Hexagonal NbMnB from first principles

NbMnB was derived from NbFeB (P-62m) by replacing Fe by Mn.

How was it computed?
Structure relaxed by PBE in the program Quantum ESPRESSO. Relaxed separately: the machine-learned potential PET-OMat-S and PBEsol (GPAW).

Computing times, on virtual CPUs of a shared server
Method | k-points | One run
PBE (Quantum ESPRESSO) | 6×6×9 | 95 s on 2 CPUs
PBEsol (GPAW) | 6×6×9 | not given
PET-OMat-S | n/a | under 1 s on 1 CPU
One run is the wall time to compute the 9-atom cell from scratch, at fixed geometry with those k-points, plus any analysis of its bands, orbitals and charges, which differs between methods.

The density of states is a broadened average over interpolated bands, and can be 20% or more from the value at the Fermi level itself. The orbitals' densities at the program's own Fermi level add up to more than the PBE density of states. Two such values in three are over 10% too low, and some by half. The properties listed below are for a state with no moment on Mn. The formation energy's elemental references include antiferromagnetic fcc Mn.

Where are the atoms?
The crystal is hexagonal (P-62m). Its primitive cell in POSCAR format:
NbMnB
1.0
6.1265 0 0
-3.0633 5.3057 0
0 0 3.0837
B Mn Nb
3 3 3
Direct
0.6667 0.3333 0
0.3333 0.6667 0
0 0 0.5
0.755 0.755 0
0.245 0 0
0 0.245 0
0.4097 0.4097 0.5
0.5903 0 0.5
0 0.5903 0.5

What does the calculation predict?
Method | Formation energy (eV/atom) | Volume per atom (Å³) | Bulk modulus (GPa) | Density of states at E_F (states/eV per atom)
PBE | −0.599 | 11.14 | n/a | 0.41
PET-OMat-S | −0.571 | 11.25 | 257 | n/a
PBEsol | −0.649 | 10.87 | n/a | 0.40

It has no band gap in PBE, and the states at the Fermi level are mainly Mn d.

What is known of its stability?
At 0 K, PET-OMat-S finds no imaginary vibration in a supercell of 18 atoms.